Computed properties of Rh2In5 (C2/m)

The starting structure is a calculated one from the Alexandria database (agm002309309).

We optimised the atoms and lattice with plane-wave r2SCAN in our DFT code, keeping the symmetry. For comparison we relaxed it with PBEsol (our DFT code) and the machine-learned potential PET-OMat-S.

Computing times, on virtual CPUs of a shared Intel Xeon server
Method | k-points | One run
r2SCAN (our DFT code) | 10×10×5 | 2.5 min on 2 CPUs
r2SCAN (GPAW) | 10×10×5 | not given
PBEsol (our DFT code) | 10×10×5 | 1.8 min on 2 CPUs
HSE06 (our DFT code) | 10×10×5 | 3 min on 12 CPUs
PET-OMat-S | n/a | under 1 s on 1 CPU
One run is the wall time to compute the 7-atom cell from scratch, at fixed geometry with those k-points, plus any analysis of its bands, orbitals and charges, which differs between methods.

The density of states is a broadened average over interpolated bands, and can be 20% or more from the value at the Fermi level itself.

Property | r2SCAN | PBEsol | PET-OMat-S
Formation energy (eV/atom) | −0.353 | −0.287 | −0.267
Volume per atom (Å³) | 20.34 | 19.94 | 21.11
Bulk modulus (GPa) | n/a | 98 | 84
Density of states at E_F (states/eV per atom) | 0.29 | 0.31 | n/a
Shear modulus (GPa) | n/a | 36 | 26
Debye temperature from elasticity (K) | n/a | 241 | 208
Highest phonon at Γ (cm⁻¹) | n/a | 216 | 208

It has no band gap in r2SCAN, and the states at the Fermi level are mainly In p and Rh d. It has none in HSE06 either.

At 0 K, PBEsol finds no imaginary vibration at the zone centre.

data_Rh2In5
_symmetry_space_group_name_H-M 'C2/m'
_symmetry_Int_Tables_number 12
_cell_length_a 9.624
_cell_length_b 4.102
_cell_length_c 7.894
_cell_angle_alpha 90
_cell_angle_beta 114.01
_cell_angle_gamma 90
loop_
_atom_site_label
_atom_site_fract_x
_atom_site_fract_y
_atom_site_fract_z
Rh1 0.6507 0 0.2107
In1 0 0 0
In2 0.1242 0 0.4364
In3 0.3506 0 0.1824